MoWRu2Ni4Si10 (C2)

This crystal was built from WRuNi2Si5 (Imm2; itself made from NiSi2 by substitution) by replacing 50% of the W by V in an ordered pattern, then replacing V by Mo.

Method
Structure relaxed by r2SCAN in the program VASP. Also run on that structure: the hybrid HSE06 (VASP). Relaxed separately: PBEsol (Quantum ESPRESSO).

Computing times, on virtual CPUs of a shared Intel Xeon server
Method | k-points | One run
r2SCAN (VASP) | 5×5×5 | not given
r2SCAN (GPAW) | 5×5×5 | 12 min on 8 CPUs
PBEsol (Quantum ESPRESSO) | 5×5×5 | not given
OFR2 (VASP) | 5×5×5 | not given
HSE06 (VASP) | 6×6×6 | not given
One run is the wall time to compute the 18-atom cell from scratch, at fixed geometry with those k-points, plus any analysis of its bands, orbitals and charges, which differs between methods. HSE06 (VASP) takes its exact exchange from every second k-point along each axis.

The properties listed below are for a state with no moment on Ni. HSE06 tends to make a metal's bands too wide and its moments too large, so a GGA is often nearer to measurement. The density of states is a broadened average over interpolated bands, and can be 20% or more from the value at the Fermi level itself.

Structure
The crystal is monoclinic (C2). Its primitive cell in POSCAR format:
MoWRu2Ni4Si10
1.0
-3.9516 3.8823 0
-3.9492 -3.8799 0
1.9746 1.9399 8.3152
Si Ni Ru Mo W
10 4 2 1 1
Direct
0.75 0.6747 0.8495
0.25 0.1749 0.8499
0.75 0.4904 0.4808
0.25 0.9906 0.4812
0.75 0.9943 0.4886
0.25 0.4955 0.4909
0.75 0.8369 0.1738
0.25 0.3369 0.1739
0.75 0.3333 0.1667
0.25 0.8338 0.1677
0.001 0.0057 0.0139
0.499 0.5082 0.0139
0.4996 0.1617 0.3228
0.0004 0.6611 0.3228
0.9994 0.3318 0.6653
0.5006 0.8335 0.6653
0.75 0.1684 0.8367
0.25 0.6682 0.8364

Stability
At 0 K, the machine-learned potential MACE-MPA-0 finds no imaginary vibration in a supercell of 72 atoms.

Properties
Property | r2SCAN | HSE06 | PBEsol
Formation energy (eV/atom) | −0.261 | n/a | −0.317
Volume per atom (Å³) | 14.17 | n/a | 14.08
Density of states within 0.4 eV of E_F (states/eV per atom) | 0.34 | 0.23 | 0.38

It has no band gap in r2SCAN. It has none in HSE06 either.